Computed properties of In2GaYN4 (Cm)

This crystal was derived from In2GaAlN4 (Cm; itself made from GaN by substitution) by replacing Al by Y.

Structure relaxed by PBE in the program VASP. Also run on that structure: the hybrid PBE0@PBE (GPAW). Relaxed separately: the machine-learned potential PET-OMat-S.

Computing times, on virtual CPUs of a shared server
Method | k-points | One run
PBE (VASP) | 11×8×11 | not given
PBE0@PBE (GPAW) | 6×4×6 | 23 min on 8 CPUs
PET-OMat-S | n/a | under 1 s on 1 CPU
One run is the wall time to compute the 8-atom cell from scratch, at fixed geometry with those k-points, plus any analysis of its bands, orbitals and charges, which differs between methods.

{"space_group": "Cm (No. 8)", "abc_angstrom": [12.917, 3.545, 6.129], "angles": [90, 117.75, 90], "sites": [["N", "2a", 0.0476, 0, 0.3602], ["N", "2a", 0.815, 0, 0.4796], ["N", "2a", 0.5615, 0, 0.9162], ["N", "2a", 0.3224, 0, 0.9903], ["Y", "2a", 0.2469, 0, 0.5775], ["Ga", "2a", 0.496, 0, 0.1623], ["In", "2a", 0.7576, 0, 0.0924], ["In", "2a", 0.0029, 0, 0.6714]]}

Y has 4 N at 2.18 to 2.28 Å; In has 4 N at 2.13 to 2.24 Å; Ga has 4 N at 1.98 to 2.07 Å.

Band gap (eV): PBE gives 0.40, PBE0@PBE gives 1.89
Formation energy (eV/atom): PBE gives −0.374, PET-OMat-S gives −0.429
Volume per atom (Å³): PBE gives 15.52, PET-OMat-S gives 15.53
Bulk modulus (GPa): PET-OMat-S gives 119
Harmonic-mean electron mass (m_e): PBE gives 0.093
Harmonic-mean hole mass (m_e): PBE gives 1.52

In PBE the gap is indirect; the valence edge is mainly N p; the conduction edge is mainly N s and In s. The tight-binding model GFN1-xTB has no result, as it failed a test of convergence.

At 0 K, PET-OMat-S finds no imaginary vibration in a supercell of 64 atoms.